Relaxed structures: Bi3Te2S

The amount of Zn in Bi3Te2S was varied, by putting it in place of one Bi atom (next to 3 Bi) in cells of 36 and 12 atoms. In each cell the atoms and the lattice relaxed.

Bi3Te2S (P-3m1), relaxed in LDA (GPAW):
{"group": "P-3m1", "cell": {"a": 4.278, "c": 22.756}, "sites": [["Bi", "2c", 0, 0, 0.1002], ["Bi", "2d", "1/3", "2/3", 0.4624], ["Bi", "2d", "1/3", "2/3", 0.7219], ["S", "2d", "1/3", "2/3", 0.9539], ["Te", "2c", 0, 0, 0.3561], ["Te", "2d", "1/3", "2/3", 0.1901]]}

Bi3Te2S (P-3m1), relaxed in r2SCAN+D4 (our DFT code):
{"group": "P-3m1", "cell": {"a": 4.327, "c": 24.083}, "sites": [["Bi", "2c", 0, 0, 0.1039], ["Bi", "2d", "1/3", "2/3", 0.4648], ["Bi", "2d", "1/3", "2/3", 0.7237], ["S", "2d", "1/3", "2/3", 0.9466], ["Te", "2c", 0, 0, 0.3498], ["Te", "2d", "1/3", "2/3", 0.191]]}

Zn substituting for Bi (next to 3 Bi) in Bi3Te2S (P-3m1), 5.56% Zn, spin-polarized, relaxed in r2SCAN+D3(BJ) (our DFT code):
{"group": "P31m", "cell": {"a": 7.434, "c": 24.004}, "sites": [["Bi", "1a", 0, 0, 0.2785], ["Bi", "2b", "1/3", "2/3", 0.2782], ["Bi", "2b", "1/3", "2/3", 0.5406], ["Bi", "3c", 0, 0.333, 0.1041], ["Bi", "3c", 0, 0.3347, 0.8963], ["Bi", "3c", 0, 0.6634, 0.4688], ["Bi", "3c", 0, 0.6661, 0.7219], ["S", "1a", 0, 0, 0.0519], ["S", "2b", "1/3", "2/3", 0.0523], ["S", "3c", 0, 0.6657, 0.9479], ["Te", "1a", 0, 0, 0.8079], ["Te", "2b", "1/3", "2/3", 0.8089], ["Te", "3c", 0, 0.3284, 0.6475], ["Te", "3c", 0, 0.334, 0.3526], ["Te", "3c", 0, 0.667, 0.1912], ["Zn", "1a", 0, 0, 0.5108]]}

Zn substituting for Bi (next to 3 Bi) in Bi3Te2S (P-3m1), 5.56% Zn, spin-polarized, relaxed in rVV10 (our DFT code):
{"group": "P31m", "cell": {"a": 7.595, "c": 23.856}, "sites": [["Bi", "1a", 0, 0, 0.28], ["Bi", "2b", "1/3", "2/3", 0.2789], ["Bi", "2b", "1/3", "2/3", 0.5399], ["Bi", "3c", 0, 0.3328, 0.1013], ["Bi", "3c", 0, 0.3344, 0.8992], ["Bi", "3c", 0, 0.6654, 0.7211], ["Bi", "3c", 0, 0.6677, 0.467], ["S", "1a", 0, 0, 0.048], ["S", "2b", "1/3", "2/3", 0.0485], ["S", "3c", 0, 0.6658, 0.9519], ["Te", "1a", 0, 0, 0.8085], ["Te", "2b", "1/3", "2/3", 0.8096], ["Te", "3c", 0, 0.3274, 0.6447], ["Te", "3c", 0, 0.3361, 0.3556], ["Te", "3c", 0, 0.6676, 0.1904], ["Zn", "1a", 0, 0, 0.5159]]}

Zn substituting for Bi (next to 3 Bi) in Bi3Te2S (P-3m1), 5.56% Zn, spin-polarized, relaxed in r2SCAN+D4 (our DFT code):
{"group": "P31m", "cell": {"a": 7.445, "c": 24.218}, "sites": [["Bi", "1a", 0, 0, 0.2776], ["Bi", "2b", "1/3", "2/3", 0.2775], ["Bi", "2b", "1/3", "2/3", 0.5409], ["Bi", "3c", 0, 0.333, 0.1044], ["Bi", "3c", 0, 0.3347, 0.8961], ["Bi", "3c", 0, 0.6599, 0.469], ["Bi", "3c", 0, 0.6664, 0.7229], ["S", "1a", 0, 0, 0.0528], ["S", "2b", "1/3", "2/3", 0.0531], ["S", "3c", 0, 0.6657, 0.9471], ["Te", "1a", 0, 0, 0.8083], ["Te", "2b", "1/3", "2/3", 0.8092], ["Te", "3c", 0, 0.329, 0.6492], ["Te", "3c", 0, 0.3336, 0.3511], ["Te", "3c", 0, 0.6668, 0.1909], ["Zn", "1a", 0, 0, 0.5076]]}

Zn substituting for Bi (next to 3 Bi) in Bi3Te2S (P-3m1), 16.7% Zn, relaxed in r2SCAN+D3(BJ) (our DFT code):
12
Lattice="2.1101 3.6547 0 -4.2201 0 0 0 0 23.5582" pbc="T T T"
S 0 2.436 1.235
Bi 0 0 2.544
Te -2.11 1.218 4.653
Bi 0 2.436 6.805
Te 0 0 8.628
Bi -2.11 1.218 11.404
Zn 0 2.436 12.696
Te 0 0 14.778
Bi -2.11 1.218 16.677
Te 0 2.436 18.776
Bi 0 0 20.933
S -2.11 1.218 22.22

Zn substituting for Bi (next to 3 Bi) in Bi3Te2S (P-3m1), 16.7% Zn, relaxed in rVV10 (our DFT code):
12
Lattice="2.1582 3.7381 0 -4.3164 0 0 0 0 23.6075" pbc="T T T"
S 0 2.492 1.139
Bi 0 0 2.466
Te -2.158 1.246 4.609
Bi 0 2.492 6.795
Te 0 0 8.655
Bi -2.158 1.246 11.367
Zn 0 2.492 12.685
Te 0 0 14.841
Bi -2.158 1.246 16.757
Te 0 2.492 18.881
Bi 0 0 21.075
S -2.158 1.246 22.376

Zn substituting for Bi (next to 3 Bi) in Bi3Te2S (P-3m1), 16.7% Zn, relaxed in LDA (GPAW):
12
Lattice="2.0679 3.5817 0 -4.1358 0 0 0 0 22.7461" pbc="T T T"
S 0 2.388 1.029
Bi 0 0 2.393
Te -2.068 1.194 4.479
Bi 0 2.388 6.625
Te 0 0 8.5
Bi -2.068 1.194 10.933
Zn 0 2.388 12.345
Te 0 0 14.085
Bi -2.068 1.194 16.065
Te 0 2.388 18.124
Bi 0 0 20.284
S -2.068 1.194 21.614

Zn substituting for Bi (next to 3 Bi) in Bi3Te2S (P-3m1), 16.7% Zn, relaxed in r2SCAN+D4 (our DFT code):
12
Lattice="2.1158 3.6646 0 -4.2315 0 0 0 0 23.7126" pbc="T T T"
S 0 2.443 1.266
Bi 0 0 2.568
Te -2.116 1.222 4.68
Bi 0 2.443 6.832
Te 0 0 8.65
Bi -2.116 1.222 11.492
Zn 0 2.443 12.767
Te 0 0 14.913
Bi -2.116 1.222 16.8
Te 0 2.443 18.904
Bi 0 0 21.061
S -2.116 1.222 22.343

Zn substituting for Bi (next to 3 Bi) in Bi3Te2S (P-3m1), 16.7% Zn, relaxed in HSE06+D3(BJ) (VASP):
12
Lattice="2.0664 3.5791 0 -4.1327 0 0 0 0 22.8819" pbc="T T T"
S 0 2.386 1.139
Bi 0 0 2.473
Te -2.066 1.193 4.549
Bi 0 2.386 6.68
Te 0 0 8.531
Bi -2.066 1.193 10.991
Zn 0 2.386 12.354
Te 0 0 14.215
Bi -2.066 1.193 16.143
Te 0 2.386 18.213
Bi 0 0 20.35
S -2.066 1.193 21.655
